Computed properties of AgPb3 (Pm-3m)

AgPb3 was built from AgBi3 (Pm-3m; itself made from HgBi3 by substitution) by replacing Bi by Pb.

Method
PBE: plane-wave DFT (VASP), gave the structure
MACE-MPA-0: machine-learned potential, relaxed for itself

Computing times, on virtual CPUs of a shared server
Method | k-points | One run
PBE (VASP) | 7×7×7 | 54 s on 1 CPU
r2SCAN (VASP) | 7×7×7 | 7 min on 1 CPU
MACE-MPA-0 | n/a | under 1 s on 1 CPU
One run is the wall time to compute the 4-atom cell from scratch, at fixed geometry with those k-points, plus any analysis of its bands, orbitals and charges, which differs between methods.

A machine-learned potential finds that this structure, once disturbed, distorts and gains at least 31 meV per atom. The density of states is a broadened average over interpolated bands, and can be 20% or more from the value at the Fermi level itself. The Fermi velocity is from interpolated bands, which at times puts it 10 to 20% too low.

Structure
data_AgPb3
_symmetry_space_group_name_H-M 'Pm-3m'
_symmetry_Int_Tables_number 221
_cell_length_a 4.847
_cell_length_b 4.847
_cell_length_c 4.847
_cell_angle_alpha 90
_cell_angle_beta 90
_cell_angle_gamma 90
loop_
_atom_site_label
_atom_site_fract_x
_atom_site_fract_y
_atom_site_fract_z
Ag1 0 0 0
Pb1 0 0.5 0.5

Properties
Property | PBE | MACE-MPA-0
Formation energy (eV/atom) | 0.083 | 0.080
Volume per atom (Å³) | 28.46 | 28.32
Bulk modulus (GPa) | 45 | 41
Density of states at E_F (states/eV per atom) | 0.58 | n/a
Shear modulus (GPa) | 10 | 8
Debye temperature from elasticity (K) | 106 | 97
Mean Fermi velocity (10⁵ m/s) | 5.4 | n/a

It has no band gap in PBE, and the states at the Fermi level are mainly Pb p. With 10×10×10 k-points in place of 7×7×7, PBE gives a mean Fermi velocity of 6.6 × 10⁵ m/s.

Stability
At 0 K, MACE-MPA-0 finds a vibration that is very soft or unstable. In PBE it is unstable against its elements.